Relaxed structures: CuSnSb

In CuSnSb, every Cu atom was replaced by Ag, In or Au. Each began in the structure of CuSnSb, and the atoms and the lattice relaxed within its symmetry.

CuSnSb (F-43m), relaxed in PBEsol (VASP):
{"group": "F-43m", "cell": {"a": 6.462}, "sites": [["Cu", "4a", 0, 0, 0], ["Sb", "4d", 0.25, 0.25, 0.75], ["Sn", "4c", 0.25, 0.25, 0.25]]}

CuSnSb (F-43m), relaxed in LDA (GPAW):
{"group": "F-43m", "cell": {"a": 6.391}, "sites": [["Cu", "4a", 0, 0, 0], ["Sb", "4d", 0.25, 0.25, 0.75], ["Sn", "4c", 0.25, 0.25, 0.25]]}

CuSnSb (F-43m), relaxed in r2SCAN+D3(BJ) (GPAW):
{"group": "F-43m", "cell": {"a": 6.471}, "sites": [["Cu", "4a", 0, 0, 0], ["Sb", "4d", 0.25, 0.25, 0.75], ["Sn", "4c", 0.25, 0.25, 0.25]]}

CuSnSb (F-43m), relaxed in HSE06 (VASP):
{"group": "F-43m", "cell": {"a": 6.529}, "sites": [["Cu", "4a", 0, 0, 0], ["Sb", "4d", 0.25, 0.25, 0.75], ["Sn", "4c", 0.25, 0.25, 0.25]]}

CuSnSb (F-43m), relaxed in sX-LDA (VASP):
{"group": "F-43m", "cell": {"a": 6.492}, "sites": [["Cu", "4a", 0, 0, 0], ["Sb", "4d", 0.25, 0.25, 0.75], ["Sn", "4c", 0.25, 0.25, 0.25]]}

CuSnSb (F-43m), relaxed in vdW-DF-cx (SIESTA):
{"group": "F-43m", "cell": {"a": 6.551}, "sites": [["Cu", "4a", 0, 0, 0], ["Sb", "4d", 0.25, 0.25, 0.75], ["Sn", "4c", 0.25, 0.25, 0.25]]}

AgSnSb (F-43m), relaxed in r2SCAN+D3(BJ) (GPAW):
{"group": "F-43m", "cell": {"a": 6.762}, "sites": [["Ag", "4a", 0, 0, 0], ["Sb", "4d", 0.25, 0.25, 0.75], ["Sn", "4c", 0.25, 0.25, 0.25]]}

AgSnSb (F-43m), relaxed in HSE06 (VASP):
{"group": "F-43m", "cell": {"a": 6.808}, "sites": [["Ag", "4a", 0, 0, 0], ["Sb", "4d", 0.25, 0.25, 0.75], ["Sn", "4c", 0.25, 0.25, 0.25]]}

AgSnSb (F-43m), relaxed in sX-LDA (VASP):
{"group": "F-43m", "cell": {"a": 6.752}, "sites": [["Ag", "4a", 0, 0, 0], ["Sb", "4d", 0.25, 0.25, 0.75], ["Sn", "4c", 0.25, 0.25, 0.25]]}

AgSnSb (F-43m), relaxed in vdW-DF-cx (SIESTA):
{"group": "F-43m", "cell": {"a": 6.819}, "sites": [["Ag", "4a", 0, 0, 0], ["Sb", "4d", 0.25, 0.25, 0.75], ["Sn", "4c", 0.25, 0.25, 0.25]]}

InSnSb (F-43m), unstable to distortion according to a learned potential, relaxed in PBEsol (VASP):
{"group": "F-43m", "cell": {"a": 7.119}, "sites": [["In", "4a", 0, 0, 0], ["Sb", "4d", 0.25, 0.25, 0.75], ["Sn", "4c", 0.25, 0.25, 0.25]]}

InSnSb (F-43m), unstable to distortion according to a learned potential, relaxed in r2SCAN+D3(BJ) (GPAW):
{"group": "F-43m", "cell": {"a": 7.133}, "sites": [["In", "4a", 0, 0, 0], ["Sb", "4d", 0.25, 0.25, 0.75], ["Sn", "4c", 0.25, 0.25, 0.25]]}

InSnSb (F-43m), unstable to distortion according to a learned potential, relaxed in HSE06 (VASP):
{"group": "F-43m", "cell": {"a": 7.167}, "sites": [["In", "4a", 0, 0, 0], ["Sb", "4d", 0.25, 0.25, 0.75], ["Sn", "4c", 0.25, 0.25, 0.25]]}

InSnSb (F-43m), unstable to distortion according to a learned potential, relaxed in sX-LDA (VASP):
{"group": "F-43m", "cell": {"a": 7.105}, "sites": [["In", "4a", 0, 0, 0], ["Sb", "4d", 0.25, 0.25, 0.75], ["Sn", "4c", 0.25, 0.25, 0.25]]}

InSnSb (F-43m), unstable to distortion according to a learned potential, relaxed in vdW-DF-cx (SIESTA):
{"group": "F-43m", "cell": {"a": 7.211}, "sites": [["In", "4a", 0, 0, 0], ["Sb", "4d", 0.25, 0.25, 0.75], ["Sn", "4c", 0.25, 0.25, 0.25]]}

AuSnSb (F-43m), relaxed in LDA (GPAW):
{"group": "F-43m", "cell": {"a": 6.673}, "sites": [["Au", "4a", 0, 0, 0], ["Sb", "4d", 0.25, 0.25, 0.75], ["Sn", "4c", 0.25, 0.25, 0.25]]}

AuSnSb (F-43m), relaxed in r2SCAN+D3(BJ) (GPAW):
{"group": "F-43m", "cell": {"a": 6.754}, "sites": [["Au", "4a", 0, 0, 0], ["Sb", "4d", 0.25, 0.25, 0.75], ["Sn", "4c", 0.25, 0.25, 0.25]]}

AuSnSb (F-43m), relaxed in HSE06 (VASP):
{"group": "F-43m", "cell": {"a": 6.778}, "sites": [["Au", "4a", 0, 0, 0], ["Sb", "4d", 0.25, 0.25, 0.75], ["Sn", "4c", 0.25, 0.25, 0.25]]}

AuSnSb (F-43m), relaxed in sX-LDA (VASP):
{"group": "F-43m", "cell": {"a": 6.732}, "sites": [["Au", "4a", 0, 0, 0], ["Sb", "4d", 0.25, 0.25, 0.75], ["Sn", "4c", 0.25, 0.25, 0.25]]}

AuSnSb (F-43m), relaxed in vdW-DF-cx (SIESTA):
{"group": "F-43m", "cell": {"a": 6.822}, "sites": [["Au", "4a", 0, 0, 0], ["Sb", "4d", 0.25, 0.25, 0.75], ["Sn", "4c", 0.25, 0.25, 0.25]]}
